Computed properties of Pb2Sn4S3Se3 (P2/m)

The starting structure is that of PbSn2Se3 (P-3m1), with half of the Se replaced by S in one ordered arrangement.

VASP relaxed the cell in PBEsol, with PBE PAW potentials (S, Se, Sn_d, Pb_d), a 450 eV cutoff, Gaussian smearing of 0.02 eV. A copy was also relaxed with the machine-learned potential MACE-MPA-0.

Computing times, on virtual CPUs of a shared server
Method | k-points | One run
PBEsol (VASP) | 4×6×3 | 5.4 min on 1 CPU
r2SCAN (VASP) | 4×6×3 | 3.6 min on 2 CPUs
MACE-MPA-0 | n/a | under 1 s on 1 CPU
One run is the wall time to compute the 12-atom cell from scratch, at fixed geometry with those k-points, plus any analysis of its bands, orbitals and charges, which differs between methods.

A machine-learned potential finds that this structure, once disturbed, distorts and gains at least 8 meV per atom. The formation energy's elemental references include the S8 molecule.

Formation energy (eV/atom): PBEsol gives −0.467, MACE-MPA-0 gives −0.457
Volume per atom (Å³): PBEsol gives 25.73, MACE-MPA-0 gives 27.29
Bulk modulus (GPa): MACE-MPA-0 gives 50

It has no band gap in PBEsol.

At 0 K, MACE-MPA-0 finds it unstable, with imaginary vibration at the zone centre (down to 82i cm⁻¹).

The crystal is monoclinic (P2/m). Its primitive cell in fractional coordinates:
a, b, c = 7.237, 4.176, 10.216 Å; α, β, γ = 90°, 89.96°, 90°
S 0.1663 0.5 0.1743
S 0.8337 0.5 0.8257
S 0.5 0.5 0.5
Se 0.3332 0 0.8261
Se 0 0 0.5
Se 0.6668 0 0.1739
Sn 0.1662 0.5 0.6635
Sn 0.3335 0 0.3366
Sn 0.6665 0 0.6634
Sn 0.8338 0.5 0.3365
Pb 0 0 0
Pb 0.5 0.5 0